Sr3CoRuO6 (C2/c)

The starting structure is Materials Project mp-1191382.

Method
VASP relaxed the atoms and the lattice in PBE+U, with PBE PAW potentials (O, Co, Sr_sv, Ru_pv), a 520 eV cutoff, Gaussian smearing of 0.05 eV, U = 3.32 eV on Co d and 4×4×4 k-points along the computed cell's own vectors. r2SCAN was run once at that geometry, with no U, from the same starting spins. The spins are collinear and spin–orbit coupling is left out, so no moment has an orbital part. An atom's moment is the part within a sphere round it, so the atoms' moments needn't add up to the cell's. In a test, such moments on V to Ni lay typically 0.2 to 0.4 μB from measured ordered moments. In a test, a search of spin orders like the one below ended with antiparallel spins for three in four known antiferromagnets, and with parallel ones for seven in eight ferromagnets.

Computing times, on virtual CPUs of a shared server
Method | k-points | Work | Runs | Total CPU time
PBE+U (VASP) | 4×4×4 | 1 cell of 22 atoms, relaxed | 20 | 37 h
r2SCAN (VASP) | 4×4×4 | 1 cell of 22 atoms, fixed geometry | 1 | 2.7 h
A total includes any relaxation, mostly from another method's geometry, and further runs for band edges, spin states, other properties or references, whose cells and meshes can differ.

In a metal, r2SCAN tends to overstate moments. The PBE+U formation energy is against the pure elements, each relaxed by the same method but with no U on Co. It includes the fitted corrections of Wang et al. (2021) that the Materials Project uses: −0.687 eV for each O and −1.638 eV for each Co. In a test on known compounds, such values lay typically 0.05 eV per atom from measured enthalpies, and over 0.18 in one case of ten. It doesn't show whether the crystal is stable against other compounds.

Structure
The crystal is monoclinic (C2/c). Its 22-atom cell in JSON:
{"lattice_angstrom": [[4.8755, 2.8483, 3.7504], [-4.8755, 2.8483, 3.7504], [0.0, -5.5612, 3.6474]], "species": ["O", "O", "O", "O", "O", "O", "O", "O", "O", "O", "O", "O", "Co", "Co", "Sr", "Sr", "Sr", "Sr", "Sr", "Sr", "Ru", "Ru"], "fractional": [[0.5408, 0.2147, 0.4049], [0.2116, 0.4011, 0.5302], [0.4172, 0.5434, 0.2159], [0.0432, 0.9174, 0.7159], [0.9009, 0.7117, 0.0302], [0.7145, 0.0409, 0.9049], [0.4571, 0.7835, 0.5954], [0.7863, 0.5971, 0.4701], [0.5807, 0.4548, 0.7844], [0.9547, 0.0809, 0.2844], [0.097, 0.2865, 0.9701], [0.2834, 0.9573, 0.0954], [0.2495, 0.2485, 0.2502], [0.7484, 0.7497, 0.7502], [0.612, 0.8861, 0.2502], [0.8847, 0.2497, 0.6126], [0.2483, 0.6133, 0.8877], [0.1132, 0.7485, 0.3877], [0.7496, 0.3849, 0.1126], [0.3859, 0.1122, 0.7502], [0.499, 0.4991, 0.5002], [0.999, 0.9991, 0.0002]]}

Spin moments in μB, in the same order of atoms:
PBE+U: 0.09 0.08 0.14 0.14 0.08 0.09 0.09 0.08 0.14 0.14 0.08 0.09 2.72 2.72 0.00 0.00 0.00 0.00 0.00 0.00 1.41 1.41
r2SCAN: 0.10 0.09 0.15 0.15 0.09 0.10 0.10 0.09 0.15 0.15 0.09 0.10 2.68 2.68 0.00 0.00 0.00 0.00 0.00 0.00 1.46 1.46

Results
Net spin moment of the 22-atom cell: PBE+U gives 10.00 μB, r2SCAN gives 10.01 μB
Formation energy: PBE+U gives −2.397 eV/atom
Volume: PBE+U gives 13.85 Å³ per atom

In PBE+U the state given has parallel spins, and no gap or one of under 0.1 eV. Its spins started with sizes of 4 μB on Co and 2 μB on Ru. The crystal was first relaxed from a start with parallel spins, and two other patterns of signs were then tried at that geometry. The first state was taken further. The nearest other had antiparallel spins that don't cancel, with a net moment of 2.00 μB for this cell, and lay 23 meV per atom of Co or Ru above it. An order that wasn't tried may lie lower. While the symmetry was kept, the lowest of these states had partly filled d levels and no gap. So it was relaxed again with no symmetry, which lets the d orbitals fill otherwise. That lowered it by 23 meV per atom, and gave the structure and values here. The orders weren't compared again. Any distortions of under 0.02 Å were then averaged out. The crystal started in the space group R-3c and ended in C2/c. That change may belong to this one state at 0 K, and need not be seen in a sample.